Monoclinic Cu2HgSnSeS2Te from first principles

Cu2HgSnSeS2Te was modelled from Cu2HgSiSe3Te (Cm) by replacing 66.7% of the Se by S in an ordered pattern, then replacing Si by Sn.

We optimised the atoms and lattice with plane-wave r2SCAN in our DFT code, keeping the symmetry. For comparison we relaxed it with PBEsol (our DFT code), the machine-learned potential PET-OMAD-S and BEEF-vdW (VASP).

Computing times, on virtual CPUs of a shared AMD EPYC server
Method | k-points | One run
r2SCAN (our DFT code) | 8×8×8 | 3.6 min on 2 CPUs
PBEsol (our DFT code) | 8×8×8 | 3.8 min on 1 CPU
BEEF-vdW (VASP) | 8×8×8 | not given
HSE06 (our DFT code) | 8×8×8 | 2.4 min on 16 CPUs
PET-OMAD-S | n/a | under 1 s on 1 CPU
One run is the wall time to compute the 8-atom cell from scratch, at fixed geometry with those k-points, plus any analysis of its bands, orbitals and charges, which differs between methods.

The formation energy's elemental references include the S8 molecule. BEEF-vdW is a GGA with nonlocal correlation for dispersion forces, fitted with surface chemistry in mind. The density of states is a broadened average over interpolated bands, and can be 20% or more from the value at the Fermi level itself.

Property | r2SCAN | PBEsol | PET-OMAD-S | BEEF-vdW
Formation energy (eV/atom) | −0.306 | −0.239 | −0.238 | −0.225
Volume per atom (Å³) | 24.26 | 23.65 | 23.63 | 25.79
Bulk modulus (GPa) | 61 | 64 | 61 | n/a
Density of states at E_F (states/eV per atom) | 0.04 | 0.08 | n/a | 0.10
Shear modulus (GPa) | 22 | 21 | 19 | n/a
Debye temperature from elasticity (K) | 217 | 214 | 203 | n/a

It has no band gap in r2SCAN. r2SCAN+SOC in our DFT code has no result, as its electronic state failed the program's own checks.

At 0 K, PBEsol finds no imaginary vibration at the zone centre.

The crystal is monoclinic (Cm). Its primitive cell in fractional coordinates:
a, b, c = 5.818, 5.818, 7.025 Å; α, β, γ = 114.14°, 114.14°, 89.89°
Sn 0.9738 0.9738 0.47
Cu 0.7726 0.2471 0.0199
Cu 0.2471 0.7726 0.0199
Se 0.8846 0.8846 0.7655
S 0.0886 0.6121 0.2044
S 0.6121 0.0886 0.2044
Te 0.381 0.381 0.7761
Hg 0.4865 0.4865 0.4667